Crystal record: NbBi6O12 (R-3)

The starting structure is a calculated one from the Alexandria database (agm003687795).

We optimised the atoms and lattice with plane-wave r2SCAN in VASP, keeping the symmetry. We then ran the hybrid HSE06 (VASP) on the result. For comparison we relaxed it with PBEsol (VASP).

Computing times, on virtual CPUs of a shared Intel Xeon server
Method | k-points | One run
r2SCAN (VASP) | 5×5×5 | 4.1 min on 6 CPUs
PBEsol (VASP) | 5×5×5 | 2.5 min on 4 CPUs
HSE06 (VASP) | 6×6×6 | 2.7 h on 16 CPUs
One run is the wall time to compute the 19-atom cell from scratch, at fixed geometry with those k-points, plus any analysis of its bands, orbitals and charges, which differs between methods. HSE06 (VASP) takes its exact exchange from every second k-point along each axis.

HSE06 tends to make a metal's bands too wide and its moments too large, so a GGA is often nearer to measurement. The density of states is a broadened average over interpolated bands, and can be 20% or more from the value at the Fermi level itself.

The crystal is trigonal (R-3). Its primitive cell in POSCAR format:
NbBi6O12
1.0
5.1491 2.9729 3.1546
-5.1491 2.9729 3.1546
0 -5.9457 3.1546
O Nb Bi
12 1 6
Direct
0.0759 0.2952 0.9808
0.9241 0.7048 0.0192
0.2952 0.9808 0.0759
0.7048 0.0192 0.9241
0.9808 0.0759 0.2952
0.0192 0.9241 0.7048
0.5752 0.8183 0.4493
0.4248 0.1817 0.5507
0.8183 0.4493 0.5752
0.1817 0.5507 0.4248
0.4493 0.5752 0.8183
0.5507 0.4248 0.1817
0 0 0
0.292 0.5823 0.1411
0.708 0.4177 0.8589
0.5823 0.1411 0.292
0.4177 0.8589 0.708
0.1411 0.292 0.5823
0.8589 0.708 0.4177

Method | Formation energy (eV/atom) | Volume per atom (Å³) | Density of states within 0.4 eV of E_F (states/eV per atom)
r2SCAN | −1.578 | 15.25 | 0.41
HSE06 | n/a | n/a | 0.33
PBEsol | −1.541 | 14.90 | 0.42

It has no band gap in r2SCAN, and the states at the Fermi level are mainly O p. It has none in HSE06 either. VdW-DF2 in the program VASP disagrees on the volume per atom, giving 16.55 Å³.

At 0 K, the machine-learned potential SevenNet-l3i5 finds a vibration that is very soft or unstable.